Tetragonal NbV4W5 from first principles

The starting structure is a calculated one from the Alexandria database (agm006120583).

Method
Our DFT code relaxed the cell in r2SCAN, with our DFT code's soft PAW datasets, plane waves to 500 eV, Gaussian smearing of 0.1 eV. That geometry also served for the hybrid HSE06 (our DFT code). A copy was also relaxed with PBEsol (our DFT code) and the machine-learned potential SevenNet-0.

Computing times, on virtual CPUs of a shared AMD EPYC server
Method | k-points | One run
r2SCAN (our DFT code) | 10×10×2 | 48 s on 1 CPU
r2SCAN (VASP) | 10×10×2 | not given
PBEsol (our DFT code) | 10×10×2 | 29 s on 1 CPU
r2SCAN+SOC (our DFT code) | 10×10×2 | 63 s on 2 CPUs
HSE06 (our DFT code) | 10×10×2 | 1.8 min on 6 CPUs
HSEsol (our DFT code) | 10×10×2 | 1.8 min on 6 CPUs
SevenNet-0 | n/a | under 1 s on 1 CPU
One run is the wall time to compute the 10-atom cell from scratch, at fixed geometry with those k-points, plus any analysis of its bands, orbitals and charges, which differs between methods.

HSE06 tends to make a metal's bands too wide and its moments too large, so a GGA is often nearer to measurement. The density of states is a broadened average over interpolated bands, and can be 20% or more from the value at the Fermi level itself.

Properties
Property | r2SCAN | HSE06 | PBEsol | SevenNet-0
Formation energy (eV/atom) | −0.055 | n/a | −0.062 | −0.195
Volume per atom (Å³) | 14.90 | n/a | 14.63 | 15.34
Bulk modulus (GPa) | n/a | n/a | 260 | 229
Density of states at E_F (states/eV per atom) | 0.78 | 0.67 | 0.76 | n/a
Shear modulus (GPa) | n/a | n/a | 73 | 32
Debye temperature from elasticity (K) | n/a | n/a | 316 | 211
Highest phonon at Γ (cm⁻¹) | n/a | n/a | 325 | 243

It has no band gap in r2SCAN, and the states at the Fermi level are mainly V d and W d. It has none in HSE06 or HSEsol either.

Stability
At 0 K, PBEsol finds no imaginary vibration at the zone centre.

Structure
Tetragonal, P4/mmm (No. 123), with a = 3.102 Å, c = 15.476 Å
V 2g (0, 0, 0.2053), 2g (0, 0, 0.4020)
Nb 1a (0, 0, 0)
W 1d (1/2, 1/2, 1/2), 2h (1/2, 1/2, 0.1081), 2h (1/2, 1/2, 0.3043)